Relaxed structures: MoSi5C6

In MoSi5C6, every C atom was replaced by Ge or Sn. Each began in the structure of MoSi5C6, and the atoms and the lattice relaxed within its symmetry.

MoSi5C6 (P3m1), relaxed in r2SCAN+D3(BJ):
{"group": "P3m1", "cell": {"a": 3.08, "c": 15.564}, "sites": [["C", "1a", 0, 0, 0.3832], ["C", "1a", 0, 0, 0.8664], ["C", "1b", "1/3", "2/3", 0.0276], ["C", "1b", "1/3", "2/3", 0.7057], ["C", "1c", "2/3", "1/3", 0.2227], ["C", "1c", "2/3", "1/3", 0.5448], ["Mo", "1b", "1/3", "2/3", 0.1632], ["Si", "1a", 0, 0, 0.5052], ["Si", "1a", 0, 0, 0.9891], ["Si", "1b", "1/3", "2/3", 0.8276], ["Si", "1c", "2/3", "1/3", 0.3442], ["Si", "1c", "2/3", "1/3", 0.6665]]}

MoSi5C6 (P3m1), relaxed in HISS:
{"group": "P3m1", "cell": {"a": 3.069, "c": 15.497}, "sites": [["C", "1a", 0, 0, 0.3829], ["C", "1a", 0, 0, 0.8666], ["C", "1b", "1/3", "2/3", 0.0281], ["C", "1b", "1/3", "2/3", 0.7057], ["C", "1c", "2/3", "1/3", 0.2217], ["C", "1c", "2/3", "1/3", 0.5446], ["Mo", "1b", "1/3", "2/3", 0.1634], ["Si", "1a", 0, 0, 0.5052], ["Si", "1a", 0, 0, 0.9893], ["Si", "1b", "1/3", "2/3", 0.8278], ["Si", "1c", "2/3", "1/3", 0.3442], ["Si", "1c", "2/3", "1/3", 0.6667]]}

MoSi5Ge6 (P3m1), unstable to distortion according to a learned potential, relaxed in PBEsol:
{"group": "P3m1", "cell": {"a": 3.865, "c": 19.809}, "sites": [["Ge", "1a", 0, 0, 0.3808], ["Ge", "1a", 0, 0, 0.8698], ["Ge", "1b", "1/3", "2/3", 0.0378], ["Ge", "1b", "1/3", "2/3", 0.7067], ["Ge", "1c", "2/3", "1/3", 0.2177], ["Ge", "1c", "2/3", "1/3", 0.5443], ["Mo", "1b", "1/3", "2/3", 0.163], ["Si", "1a", 0, 0, 0.5025], ["Si", "1a", 0, 0, 0.9915], ["Si", "1b", "1/3", "2/3", 0.8276], ["Si", "1c", "2/3", "1/3", 0.3394], ["Si", "1c", "2/3", "1/3", 0.6651]]}

MoSi5Ge6 (P3m1), unstable to distortion according to a learned potential, relaxed in HSE06:
{"group": "P3m1", "cell": {"a": 3.88, "c": 19.801}, "sites": [["Ge", "1a", 0, 0, 0.3806], ["Ge", "1a", 0, 0, 0.8696], ["Ge", "1b", "1/3", "2/3", 0.0374], ["Ge", "1b", "1/3", "2/3", 0.7066], ["Ge", "1c", "2/3", "1/3", 0.2175], ["Ge", "1c", "2/3", "1/3", 0.5441], ["Mo", "1b", "1/3", "2/3", 0.1632], ["Si", "1a", 0, 0, 0.5027], ["Si", "1a", 0, 0, 0.9917], ["Si", "1b", "1/3", "2/3", 0.8278], ["Si", "1c", "2/3", "1/3", 0.3396], ["Si", "1c", "2/3", "1/3", 0.6653]]}

MoSi5Ge6 (P3m1), unstable to distortion according to a learned potential, relaxed in HISS:
{"group": "P3m1", "cell": {"a": 3.864, "c": 19.686}, "sites": [["Ge", "1a", 0, 0, 0.3806], ["Ge", "1a", 0, 0, 0.8695], ["Ge", "1b", "1/3", "2/3", 0.0367], ["Ge", "1b", "1/3", "2/3", 0.7066], ["Ge", "1c", "2/3", "1/3", 0.2178], ["Ge", "1c", "2/3", "1/3", 0.5441], ["Mo", "1b", "1/3", "2/3", 0.1633], ["Si", "1a", 0, 0, 0.5028], ["Si", "1a", 0, 0, 0.9917], ["Si", "1b", "1/3", "2/3", 0.8279], ["Si", "1c", "2/3", "1/3", 0.3397], ["Si", "1c", "2/3", "1/3", 0.6654]]}

MoSi5Sn6 (P3m1), spin-polarized, unstable to distortion according to a learned potential, relaxed in PBEsol (doubtful: two programs disagree under PBEsol):
{"group": "P3m1", "cell": {"a": 4.222, "c": 21.273}, "sites": [["Mo", "1b", "1/3", "2/3", 0.164], ["Si", "1a", 0, 0, 0.5024], ["Si", "1a", 0, 0, 0.9932], ["Si", "1b", "1/3", "2/3", 0.8288], ["Si", "1c", "2/3", "1/3", 0.3387], ["Si", "1c", "2/3", "1/3", 0.6656], ["Sn", "1a", 0, 0, 0.3796], ["Sn", "1a", 0, 0, 0.8706], ["Sn", "1b", "1/3", "2/3", 0.0361], ["Sn", "1b", "1/3", "2/3", 0.707], ["Sn", "1c", "2/3", "1/3", 0.2166], ["Sn", "1c", "2/3", "1/3", 0.5437]]}

MoSi5Sn6 (P3m1), spin-polarized, unstable to distortion according to a learned potential, relaxed in r2SCAN+D3(BJ):
{"group": "P3m1", "cell": {"a": 4.23, "c": 21.268}, "sites": [["Mo", "1b", "1/3", "2/3", 0.1642], ["Si", "1a", 0, 0, 0.5028], ["Si", "1a", 0, 0, 0.9926], ["Si", "1b", "1/3", "2/3", 0.8285], ["Si", "1c", "2/3", "1/3", 0.3393], ["Si", "1c", "2/3", "1/3", 0.6657], ["Sn", "1a", 0, 0, 0.38], ["Sn", "1a", 0, 0, 0.87], ["Sn", "1b", "1/3", "2/3", 0.0346], ["Sn", "1b", "1/3", "2/3", 0.7068], ["Sn", "1c", "2/3", "1/3", 0.2177], ["Sn", "1c", "2/3", "1/3", 0.5439]]}

MoSi5Sn6 (P3m1), spin-polarized, unstable to distortion according to a learned potential, relaxed in HSE06:
{"group": "P3m1", "cell": {"a": 4.243, "c": 21.346}, "sites": [["Mo", "1b", "1/3", "2/3", 0.164], ["Si", "1a", 0, 0, 0.503], ["Si", "1a", 0, 0, 0.9922], ["Si", "1b", "1/3", "2/3", 0.8284], ["Si", "1c", "2/3", "1/3", 0.3398], ["Si", "1c", "2/3", "1/3", 0.6657], ["Sn", "1a", 0, 0, 0.3804], ["Sn", "1a", 0, 0, 0.8697], ["Sn", "1b", "1/3", "2/3", 0.0339], ["Sn", "1b", "1/3", "2/3", 0.7067], ["Sn", "1c", "2/3", "1/3", 0.2184], ["Sn", "1c", "2/3", "1/3", 0.544]]}

MoSi5Sn6 (P3m1), spin-polarized, unstable to distortion according to a learned potential, relaxed in HISS:
{"group": "P3m1", "cell": {"a": 4.223, "c": 21.299}, "sites": [["Mo", "1b", "1/3", "2/3", 0.1638], ["Si", "1a", 0, 0, 0.5035], ["Si", "1a", 0, 0, 0.9911], ["Si", "1b", "1/3", "2/3", 0.8278], ["Si", "1c", "2/3", "1/3", 0.3408], ["Si", "1c", "2/3", "1/3", 0.6657], ["Sn", "1a", 0, 0, 0.3812], ["Sn", "1a", 0, 0, 0.8689], ["Sn", "1b", "1/3", "2/3", 0.0326], ["Sn", "1b", "1/3", "2/3", 0.7065], ["Sn", "1c", "2/3", "1/3", 0.22], ["Sn", "1c", "2/3", "1/3", 0.5443]]}
